Relaxed structures: ZrCoBi

In ZrCoBi, a fraction x of the Bi atoms was replaced by Sb. Every composition used one cell of 12 atoms with 4 of these sites, and the atoms and the lattice relaxed.

ZrCoBi (F-43m), relaxed in PBE (VASP):
{"group": "F-43m", "cell": {"a": 6.223}, "sites": [["Bi", "4b", 0, 0, 0.5], ["Co", "4d", 0.25, 0.25, 0.75], ["Zr", "4a", 0, 0, 0]]}

Zr2Co2BiSb (P-4m2), relaxed in PBE (VASP):
{"group": "P-4m2", "cell": {"a": 4.355, "c": 6.16}, "sites": [["Bi", "1b", 0.5, 0.5, 0], ["Co", "2g", 0, 0.5, 0.2567], ["Sb", "1d", 0, 0, 0.5], ["Zr", "1a", 0, 0, 0], ["Zr", "1c", 0.5, 0.5, 0.5]]}

ZrCoSb (F-43m), relaxed in PBE (VASP):
{"group": "F-43m", "cell": {"a": 6.097}, "sites": [["Co", "4d", 0.25, 0.25, 0.75], ["Sb", "4b", 0, 0, 0.5], ["Zr", "4a", 0, 0, 0]]}
